Relaxed structures: Sn3PtS8

In Sn3PtS8, every S atom was replaced by Se or Te. Each began in the structure of Sn3PtS8, and the atoms and the lattice relaxed within its symmetry.

Sn3PtS8 (C2/m), relaxed in r2SCAN+rVV10 (VASP):
{"group": "C2/m", "cell": {"a": 24.036, "b": 3.629, "c": 6.277, "beta": 104.99}, "sites": [["Pt", "2a", 0, 0, 0], ["S", "4i", 0.0555, 0.5, 0.2019], ["S", "4i", 0.0596, 0, 0.7467], ["S", "4i", 0.1861, 0, 0.519], ["S", "4i", 0.1867, 0.5, 0.022], ["Sn", "2d", 0, 0.5, 0.5], ["Sn", "4i", 0.2497, 0.5, 0.7504]]}

Sn3PtS8 (started in C2/m), relaxed in LDA (SIESTA):
{"group": "P-1", "cell": {"a": 3.642, "b": 6.301, "c": 11.346, "alpha": 73.92, "beta": 80.8, "gamma": 90.0}, "sites": [["Pt", "1a", 0, 0, 0], ["S", "2i", 0.0641, 0.3737, 0.8714], ["S", "2i", 0.1801, 0.8492, 0.6403], ["S", "2i", 0.3187, 0.6558, 0.3622], ["S", "2i", 0.4408, 0.0855, 0.1189], ["Sn", "1e", 0.5, 0.5, 0], ["Sn", "2i", 0.251, 0.2523, 0.498]]}

Sn3PtSe8 (C2/m), relaxed in PBE+D3(BJ) (VASP):
{"group": "C2/m", "cell": {"a": 23.822, "b": 3.827, "c": 6.611, "beta": 106.04}, "sites": [["Pt", "2a", 0, 0, 0], ["Se", "4i", 0.0598, 0.5, 0.9134], ["Se", "4i", 0.065, 0, 0.3755], ["Se", "4i", 0.1792, 0, 0.8491], ["Se", "4i", 0.1806, 0.5, 0.3422], ["Sn", "2d", 0, 0.5, 0.5], ["Sn", "4i", 0.2487, 0.5, 0.7474]]}

Sn3PtSe8 (started in C2/m), relaxed in LDA (SIESTA):
{"group": "P-1", "cell": {"a": 3.836, "b": 6.625, "c": 11.866, "alpha": 74.03, "beta": 80.7, "gamma": 89.99}, "sites": [["Pt", "1a", 0, 0, 0], ["Se", "2i", 0.0659, 0.3756, 0.868], ["Se", "2i", 0.1778, 0.8487, 0.6443], ["Se", "2i", 0.3204, 0.6589, 0.359], ["Se", "2i", 0.439, 0.086, 0.122], ["Sn", "1e", 0.5, 0.5, 0], ["Sn", "2i", 0.2516, 0.2527, 0.497]]}

Sn3PtTe8 (C2/m), relaxed in r2SCAN+rVV10 (VASP):
{"group": "C2/m", "cell": {"a": 24.114, "b": 4.186, "c": 7.276, "beta": 106.93}, "sites": [["Pt", "2a", 0, 0, 0], ["Sn", "2d", 0, 0.5, 0.5], ["Sn", "4i", 0.2458, 0.5, 0.7411], ["Te", "4i", 0.0619, 0.5, 0.205], ["Te", "4i", 0.0691, 0, 0.7619], ["Te", "4i", 0.1699, 0, 0.4975], ["Te", "4i", 0.1767, 0.5, 0.0225]]}

Sn3PtSe8 (P-1), held on the lattice of Sn3PtS8, relaxed in PBE+D3(BJ) (VASP):
{"group": "P-1", "cell": {"a": 3.644, "b": 6.298, "c": 11.754, "alpha": 74.55, "beta": 81.09, "gamma": 90.0}, "sites": [["Pt", "1a", 0, 0, 0], ["Se", "2i", 0.069, 0.7552, 0.8614], ["Se", "2i", 0.1753, 0.5023, 0.65], ["Se", "2i", 0.322, 0.9791, 0.3557], ["Se", "2i", 0.4363, 0.7864, 0.1276], ["Sn", "1e", 0.5, 0.5, 0], ["Sn", "2i", 0.2527, 0.2519, 0.4943]]}

Sn3PtSe8 (P-1), held on the lattice of Sn3PtS8, relaxed in LDA (SIESTA):
{"group": "P-1", "cell": {"a": 3.642, "b": 6.301, "c": 11.347, "alpha": 73.91, "beta": 80.8, "gamma": 89.99}, "sites": [["Pt", "1a", 0, 0, 0], ["Se", "2i", 0.0708, 0.3848, 0.8574], ["Se", "2i", 0.1722, 0.8478, 0.6563], ["Se", "2i", 0.3233, 0.6699, 0.3532], ["Se", "2i", 0.4349, 0.0857, 0.1311], ["Sn", "1e", 0.5, 0.5, 0], ["Sn", "2i", 0.2543, 0.2545, 0.4912]]}
